Relaxed structures: Sc3Ir2Sn

One point defect at a time was put into Sc3Ir2Sn: Ir vacancy; Sn-on-Ir antisite; O interstitial. The perfect cell has 24 atoms. Its lattice was held, and the atoms relaxed.

Sc3Ir2Sn (P4/mmm), relaxed in r2SCAN:
{"group": "P4/mmm", "cell": {"a": 3.134, "c": 11.488}, "sites": [["Ir", "2h", 0.5, 0.5, 0.15], ["Sc", "1a", 0, 0, 0], ["Sc", "2g", 0, 0, 0.2941], ["Sn", "1d", 0.5, 0.5, 0.5]]}

Sc3Ir2Sn (P4/mmm), relaxed in PBEsol:
{"group": "P4/mmm", "cell": {"a": 3.11, "c": 11.35}, "sites": [["Ir", "2h", 0.5, 0.5, 0.1505], ["Sc", "1a", 0, 0, 0], ["Sc", "2g", 0, 0, 0.2957], ["Sn", "1d", 0.5, 0.5, 0.5]]}

A neutral Ir vacancy in Sc3Ir2Sn (P4/mmm), 24-atom cell, relaxed in r2SCAN:
{"group": "I4mm", "cell": {"a": 6.269, "c": 22.975}, "sites": [["Ir", "2a", 0, 0, 0.1737], ["Ir", "2a", 0, 0, 0.6777], ["Ir", "2a", 0, 0, 0.824], ["Ir", "4b", 0, 0.5, 0.1756], ["Ir", "4b", 0, 0.5, 0.3251], ["Sc", "8c", 0.2467, 0.2467, 0.8962], ["Sc", "8c", 0.2469, 0.2469, 0.6033], ["Sc", "8c", 0.2471, 0.2471, 0.2509], ["Sn", "2a", 0, 0, 0.0011], ["Sn", "2a", 0, 0, 0.496], ["Sn", "4b", 0, 0.5, 0.4997]]}

A neutral Ir vacancy in Sc3Ir2Sn (P4/mmm), 24-atom cell, relaxed in PBEsol:
{"group": "I4mm", "cell": {"a": 6.219, "c": 22.7}, "sites": [["Ir", "2a", 0, 0, 0.1731], ["Ir", "2a", 0, 0, 0.6777], ["Ir", "2a", 0, 0, 0.8241], ["Ir", "4b", 0, 0.5, 0.1754], ["Ir", "4b", 0, 0.5, 0.3252], ["Sc", "8c", 0.2468, 0.2468, 0.6025], ["Sc", "8c", 0.2469, 0.2469, 0.251], ["Sc", "8c", 0.2472, 0.2472, 0.897], ["Sn", "2a", 0, 0, 0.001], ["Sn", "2a", 0, 0, 0.4965], ["Sn", "4b", 0, 0.5, 0.4997]]}

A neutral Sn-on-Ir antisite in Sc3Ir2Sn (P4/mmm), 24-atom cell, relaxed in r2SCAN:
{"group": "I4mm", "cell": {"a": 6.269, "c": 22.975}, "sites": [["Ir", "2a", 0, 0, 0.175], ["Ir", "2a", 0, 0, 0.6726], ["Ir", "2a", 0, 0, 0.8258], ["Ir", "4b", 0, 0.5, 0.1737], ["Ir", "4b", 0, 0.5, 0.3253], ["Sc", "8c", 0.2408, 0.2408, 0.9014], ["Sc", "8c", 0.2441, 0.2441, 0.7471], ["Sc", "8c", 0.2496, 0.2496, 0.1016], ["Sn", "2a", 0, 0, 0.0023], ["Sn", "2a", 0, 0, 0.3252], ["Sn", "2a", 0, 0, 0.4996], ["Sn", "4b", 0, 0.5, 0.0006]]}

A neutral Sn-on-Ir antisite in Sc3Ir2Sn (P4/mmm), 24-atom cell, relaxed in PBEsol:
{"group": "I4mm", "cell": {"a": 6.219, "c": 22.7}, "sites": [["Ir", "2a", 0, 0, 0.175], ["Ir", "2a", 0, 0, 0.6721], ["Ir", "2a", 0, 0, 0.8259], ["Ir", "4b", 0, 0.5, 0.1734], ["Ir", "4b", 0, 0.5, 0.3254], ["Sc", "8c", 0.241, 0.241, 0.9021], ["Sc", "8c", 0.244, 0.244, 0.7471], ["Sc", "8c", 0.2494, 0.2494, 0.1009], ["Sn", "2a", 0, 0, 0.0024], ["Sn", "2a", 0, 0, 0.3255], ["Sn", "2a", 0, 0, 0.4996], ["Sn", "4b", 0, 0.5, 0.0007]]}

A neutral O interstitial in Sc3Ir2Sn (P4/mmm), 24-atom cell, relaxed in r2SCAN:
{"group": "I4mm", "cell": {"a": 6.269, "c": 22.975}, "sites": [["Ir", "2a", 0, 0, 0.1706], ["Ir", "2a", 0, 0, 0.3258], ["Ir", "2a", 0, 0, 0.6831], ["Ir", "2a", 0, 0, 0.8185], ["Ir", "4b", 0, 0.5, 0.1717], ["Ir", "4b", 0, 0.5, 0.3217], ["O", "2a", 0, 0, 0.5899], ["Sc", "8c", 0.2423, 0.2423, 0.8925], ["Sc", "8c", 0.2462, 0.2462, 0.2473], ["Sc", "8c", 0.2463, 0.2463, 0.5999], ["Sn", "2a", 0, 0, 0.4774], ["Sn", "2a", 0, 0, 0.9977], ["Sn", "4b", 0, 0.5, 0.4958]]}

A neutral O interstitial in Sc3Ir2Sn (P4/mmm), 24-atom cell, relaxed in PBEsol:
{"group": "I4mm", "cell": {"a": 6.219, "c": 22.7}, "sites": [["Ir", "2a", 0, 0, 0.1705], ["Ir", "2a", 0, 0, 0.3266], ["Ir", "2a", 0, 0, 0.6829], ["Ir", "2a", 0, 0, 0.8186], ["Ir", "4b", 0, 0.5, 0.1716], ["Ir", "4b", 0, 0.5, 0.322], ["O", "2a", 0, 0, 0.5893], ["Sc", "8c", 0.2422, 0.2422, 0.8934], ["Sc", "8c", 0.2459, 0.2459, 0.2472], ["Sc", "8c", 0.2464, 0.2464, 0.5988], ["Sn", "2a", 0, 0, 0.478], ["Sn", "2a", 0, 0, 0.9979], ["Sn", "4b", 0, 0.5, 0.4959]]}
